Computed properties of Ni2HgGe (Fm-3m)

Ni2HgGe was modelled from Ni2ZnGe (Fm-3m) by replacing Zn by Hg.

Structure relaxed by PBEsol in the program VASP. Relaxed separately: the machine-learned potential MACE-MPA-0 and RPBE (Quantum ESPRESSO).

Computing times, on virtual CPUs of a shared server
Method | k-points | One run
PBEsol (VASP) | 11×11×11 | not given
RPBE (Quantum ESPRESSO) | 11×11×11 | 2.9 min on 1 CPU
r2SCAN (VASP) | 11×11×11 | not given
MACE-MPA-0 | n/a | under 1 s on 1 CPU
One run is the wall time to compute the 4-atom cell from scratch, at fixed geometry with those k-points, plus any analysis of its bands, orbitals and charges, which differs between methods.

A machine-learned potential finds that this structure, once disturbed, distorts and gains at least 136 meV per atom. The density of states is a broadened average over interpolated bands, and can be 20% or more from the value at the Fermi level itself. The properties listed below are for a state with no moment on Ni. The Fermi velocity is from interpolated bands, which at times puts it 10 to 20% too low.

data_Ni2HgGe
_symmetry_space_group_name_H-M 'Fm-3m'
_symmetry_Int_Tables_number 225
_cell_length_a 6.047
_cell_length_b 6.047
_cell_length_c 6.047
_cell_angle_alpha 90
_cell_angle_beta 90
_cell_angle_gamma 90
loop_
_atom_site_label
_atom_site_fract_x
_atom_site_fract_y
_atom_site_fract_z
Ni1 0.25 0.25 0.25
Hg1 0 0 0
Ge1 0 0 0.5

Property | PBEsol | MACE-MPA-0 | RPBE
Formation energy (eV/atom) | 0.035 | 0.115 | 0.212
Volume per atom (Å³) | 13.82 | 14.52 | 14.90
Density of states at E_F (states/eV per atom) | 0.55 | n/a | 0.57
Highest phonon at Γ (cm⁻¹) | 176 | 148 | n/a
Mean Fermi velocity (10⁵ m/s) | 5.3 | n/a | 5.0

It has no band gap in PBEsol, and the states at the Fermi level are mainly Ni d.

At 0 K, PBEsol finds it unstable against strain. In PBEsol it is unstable against its elements.